Relaxed structures: Pb3Cd3S4Se2

In Pb3Cd3S4Se2, one Cd atom in 9 (next to 4 S) was replaced by Al or In. All runs used one cell of 36 atoms, in which the atoms and the lattice relaxed.

Pb3Cd3S4Se2 (Cm), relaxed in r2SCAN:
{"group": "Cm", "cell": {"a": 15.266, "b": 4.468, "c": 10.583, "beta": 93.93}, "sites": [["Cd", "2a", 0.0401, 0.5, 0.1058], ["Cd", "2a", 0.2844, 0, 0.0716], ["Cd", "2a", 0.4363, 0.5, 0.3847], ["Pb", "2a", 0.1392, 0.5, 0.7042], ["Pb", "2a", 0.2238, 0, 0.4145], ["Pb", "2a", 0.4198, 0.5, 0.7666], ["S", "2a", 0.0064, 0.5, 0.8682], ["S", "2a", 0.0718, 0, 0.5525], ["S", "2a", 0.3057, 0.5, 0.5315], ["S", "2a", 0.4114, 0, 0.2545], ["Se", "2a", 0.1245, 0, 0.163], ["Se", "2a", 0.2826, 0.5, 0.9369]]}

Pb3Cd3S4Se2 (Cm), relaxed in PBEsol:
{"group": "Cm", "cell": {"a": 15.024, "b": 4.448, "c": 10.454, "beta": 93.47}, "sites": [["Cd", "2a", 0.0399, 0.5, 0.1045], ["Cd", "2a", 0.2838, 0, 0.0717], ["Cd", "2a", 0.438, 0.5, 0.3837], ["Pb", "2a", 0.141, 0.5, 0.7025], ["Pb", "2a", 0.2264, 0, 0.4133], ["Pb", "2a", 0.4207, 0.5, 0.7653], ["S", "2a", 0.0052, 0.5, 0.868], ["S", "2a", 0.072, 0, 0.5531], ["S", "2a", 0.306, 0.5, 0.5333], ["S", "2a", 0.4104, 0, 0.2552], ["Se", "2a", 0.1225, 0, 0.1663], ["Se", "2a", 0.2802, 0.5, 0.9371]]}

Pb3Cd3S4Se2 (Cm), relaxed in r2SCAN+rVV10:
{"group": "Cm", "cell": {"a": 15.134, "b": 4.42, "c": 10.57, "beta": 93.38}, "sites": [["Cd", "2a", 0.0386, 0.5, 0.1043], ["Cd", "2a", 0.283, 0, 0.0723], ["Cd", "2a", 0.4385, 0.5, 0.3838], ["Pb", "2a", 0.1414, 0.5, 0.7035], ["Pb", "2a", 0.2255, 0, 0.4131], ["Pb", "2a", 0.4204, 0.5, 0.7653], ["S", "2a", 0.0068, 0.5, 0.8685], ["S", "2a", 0.072, 0, 0.5526], ["S", "2a", 0.3064, 0.5, 0.5327], ["S", "2a", 0.4095, 0, 0.2545], ["Se", "2a", 0.1225, 0, 0.1667], ["Se", "2a", 0.2816, 0.5, 0.9367]]}

Al substituting for Cd (next to 4 S) in Pb3Cd3S4Se2 (Cm), 1 in 9, relaxed in r2SCAN:
36
Lattice="-8.2253 -6.3683 -0.4108 8.2253 -6.3683 0.4108 -2.2269 0 10.0966" pbc="T T T"
Cd -3.484 -6.368 0.649
Cd 4.619 -8.403 0.969
Cd 4.619 -4.334 0.969
Cd 0.645 -6.368 1.23
Cd 0.71 -10.718 1.29
Cd 0.71 -2.019 1.29
Se -6.025 -6.368 1.687
Se 2.058 -8.515 1.922
Se 2.058 -4.222 1.922
S -1.666 -10.811 2.329
S -1.666 -1.925 2.329
S -1.623 -6.368 2.426
Cd -1.953 -8.587 3.734
Cd -1.953 -4.15 3.734
Al 6.26 -6.368 3.993
Pb -5.954 -6.368 4.497
S -4.314 -8.596 4.702
Pb 2.284 -8.4 4.735
S 4.144 -6.368 4.693
Pb 2.284 -4.336 4.735
S -4.314 -4.141 4.702
S -8.979 -6.368 5.018
S -0.633 -8.681 5.901
S -0.633 -4.055 5.901
Pb 0.36 -6.368 7.207
Pb 0.569 -10.89 7.499
Pb -3.05 -8.587 7.532
Pb -3.05 -4.15 7.532
Pb 0.569 -1.847 7.499
Pb 5.154 -6.368 7.839
S -1.847 -6.368 8.783
S -1.765 -10.76 8.856
S -1.765 -1.977 8.856
Se -5.62 -8.513 9.246
Se -5.62 -4.224 9.246
Se 2.568 -6.368 9.444

Al substituting for Cd (next to 4 S) in Pb3Cd3S4Se2 (Cm), 1 in 9, relaxed in PBEsol:
36
Lattice="-8.1532 -6.3242 -0.4283 8.1532 -6.3242 0.4283 -2.1786 0 9.9499" pbc="T T T"
Cd -3.446 -6.324 0.61
Cd 4.585 -8.347 0.963
Cd 4.585 -4.302 0.963
Cd 0.652 -6.324 1.225
Cd 0.726 -10.645 1.267
Cd 0.726 -2.004 1.267
Se -5.955 -6.324 1.652
Se 2.053 -8.455 1.906
Se 2.053 -4.194 1.906
S -1.644 -10.717 2.274
S -1.644 -1.932 2.274
S -1.614 -6.324 2.382
Cd -1.946 -8.525 3.678
Cd -1.946 -4.124 3.678
Al 6.216 -6.324 3.942
Pb -5.886 -6.324 4.458
S -4.261 -8.537 4.69
Pb 2.247 -8.336 4.707
S 4.125 -6.324 4.707
Pb 2.247 -4.312 4.707
S -4.261 -4.111 4.69
S -8.871 -6.324 4.94
S -0.581 -8.646 5.798
S -0.581 -4.003 5.798
Pb 0.421 -6.324 7.094
Pb 0.571 -10.8 7.345
Pb 0.571 -1.849 7.345
Pb -3.008 -8.517 7.438
Pb -3.008 -4.132 7.438
Pb 5.119 -6.324 7.705
S -1.733 -10.688 8.719
S -1.777 -6.324 8.659
S -1.733 -1.961 8.719
Se -5.556 -8.458 9.072
Se -5.556 -4.19 9.072
Se 2.542 -6.324 9.297

Al substituting for Cd (next to 4 S) in Pb3Cd3S4Se2 (Cm), 1 in 9, relaxed in r2SCAN+rVV10:
36
Lattice="-8.1937 -6.3125 -0.4122 8.1937 -6.3125 0.4122 -2.2127 0 10.0179" pbc="T T T"
Cd -3.469 -6.312 0.652
Cd 4.591 -8.32 0.983
Cd 4.591 -4.305 0.983
Cd 0.651 -6.312 1.227
Cd 0.728 -10.63 1.269
Cd 0.728 -1.995 1.269
Se -5.984 -6.312 1.7
Se 2.053 -8.442 1.934
Se 2.053 -4.183 1.934
S -1.643 -10.713 2.289
S -1.643 -1.912 2.289
S -1.609 -6.312 2.409
Cd -1.94 -8.521 3.692
Cd -1.94 -4.104 3.692
Al 6.247 -6.312 3.95
Pb -5.927 -6.312 4.501
S 4.13 -6.312 4.62
S -4.291 -8.524 4.663
Pb 2.259 -8.318 4.735
Pb 2.259 -4.307 4.735
S -4.291 -4.101 4.663
S -8.953 -6.312 4.983
S -0.633 -8.625 5.854
S -0.633 -4 5.854
Pb 0.383 -6.312 7.146
Pb 0.571 -10.787 7.425
Pb 0.571 -1.838 7.425
Pb -3.05 -8.505 7.477
Pb -3.05 -4.12 7.477
Pb 5.118 -6.312 7.735
S -1.817 -6.312 8.721
S -1.758 -10.675 8.776
S -1.758 -1.95 8.776
Se -5.598 -8.445 9.171
Se -5.598 -4.18 9.171
Se 2.546 -6.312 9.357

In substituting for Cd (next to 4 S) in Pb3Cd3S4Se2 (Cm), 1 in 9, relaxed in r2SCAN:
36
Lattice="-7.5882 -6.6872 -0.7574 7.5882 -6.6872 0.7574 -1.6528 0 10.5213" pbc="T T T"
Cd -3.459 -6.687 0.468
Cd 4.171 -8.927 1.142
Cd 0.425 -6.687 1.109
Cd 4.171 -4.447 1.142
Cd 0.427 -11.14 1.174
Cd 0.427 -2.235 1.174
Se -6.036 -6.687 1.254
Se 1.599 -8.905 1.908
Se 1.599 -4.469 1.908
S -1.816 -11.063 2.492
S -1.783 -6.687 2.503
S -1.816 -2.312 2.492
Cd -1.588 -8.87 3.935
Cd -1.588 -4.505 3.935
Pb -4.849 -6.687 4.027
Pb 2.702 -8.948 4.677
In 6.123 -6.687 4.675
Pb 2.702 -4.426 4.677
S -3.802 -8.91 5.335
S -7.35 -6.687 5.323
S -3.802 -4.465 5.335
S 0.16 -8.889 5.892
S 3.801 -6.687 5.944
S 0.16 -4.486 5.892
Pb 0.949 -6.687 7.531
Pb 1 -11.126 7.719
Pb 1 -2.248 7.719
Pb -2.458 -8.946 7.941
Pb -2.458 -4.429 7.941
Pb 5.084 -6.687 8.703
S -1.344 -6.687 9.097
S -1.342 -11.203 9.177
S -1.342 -2.171 9.177
Se -4.852 -8.881 9.525
Se -4.852 -4.493 9.525
Se 2.707 -6.687 10.267

In substituting for Cd (next to 4 S) in Pb3Cd3S4Se2 (Cm), 1 in 9, relaxed in PBEsol:
36
Lattice="-7.4416 -6.6705 -0.7901 7.4416 -6.6705 0.7901 -1.5633 0 10.3985" pbc="T T T"
Cd -3.408 -6.671 0.452
Cd 0.424 -11.103 1.127
Cd 0.435 -6.671 1.089
Cd 0.424 -2.239 1.127
Cd 4.069 -8.907 1.156
Se -5.992 -6.671 1.249
Cd 4.069 -4.434 1.156
Se 1.519 -8.886 1.962
Se 1.519 -4.455 1.962
S -1.79 -11.024 2.452
S -1.756 -6.671 2.473
S -1.79 -2.317 2.452
Cd -1.476 -8.848 3.863
Pb -4.677 -6.671 3.936
Cd -1.476 -4.493 3.863
Pb 2.74 -8.911 4.648
In 6.111 -6.671 4.614
Pb 2.74 -4.431 4.648
S -7.162 -6.671 5.238
S -3.696 -8.892 5.256
S -3.696 -4.449 5.256
S 0.194 -8.873 5.852
S 0.194 -4.468 5.852
S 3.795 -6.671 5.951
Pb 1.019 -6.671 7.451
Pb 1.052 -11.091 7.606
Pb 1.052 -2.25 7.606
Pb -2.36 -8.906 7.829
Pb -2.36 -4.435 7.829
Pb 5.041 -6.671 8.625
S -1.3 -11.149 9.049
S -1.278 -6.671 9
S -1.3 -2.192 9.049
Se -4.764 -8.857 9.407
Se -4.764 -4.484 9.407
Se 2.646 -6.671 10.174

In substituting for Cd (next to 4 S) in Pb3Cd3S4Se2 (Cm), 1 in 9, relaxed in r2SCAN+rVV10:
36
Lattice="-7.5105 -6.5778 -0.811 7.5105 -6.5778 0.811 -1.5649 0 10.5541" pbc="T T T"
Cd -3.45 -6.578 0.482
Cd 0.397 -6.578 1.074
Cd 0.409 -10.962 1.151
Cd 4.087 -8.774 1.18
Cd 4.087 -4.382 1.18
Cd 0.409 -2.193 1.151
Se -6.02 -6.578 1.291
Se 1.531 -8.756 1.982
Se 1.531 -4.4 1.982
S -1.824 -10.906 2.474
S -1.78 -6.578 2.502
S -1.824 -2.249 2.474
Cd -1.48 -8.739 3.928
Cd -1.48 -4.416 3.928
Pb -4.726 -6.578 4.008
Pb 2.74 -8.806 4.7
In 6.155 -6.578 4.723
Pb 2.74 -4.35 4.7
S -3.702 -8.772 5.345
S -7.228 -6.578 5.303
S -3.702 -4.384 5.345
S 0.2 -8.761 5.92
S 0.2 -4.394 5.92
S 3.823 -6.578 6.002
Pb 1.034 -6.578 7.548
Pb 1.092 -10.945 7.761
Pb 1.092 -2.21 7.761
Pb -2.369 -8.809 7.946
Pb -2.369 -4.346 7.946
Pb 5.088 -6.578 8.748
S -1.256 -6.578 9.119
S -1.259 -11.031 9.212
S -1.259 -2.125 9.212
Se -4.757 -8.729 9.542
Se -4.757 -4.426 9.542
Se 2.699 -6.578 10.3
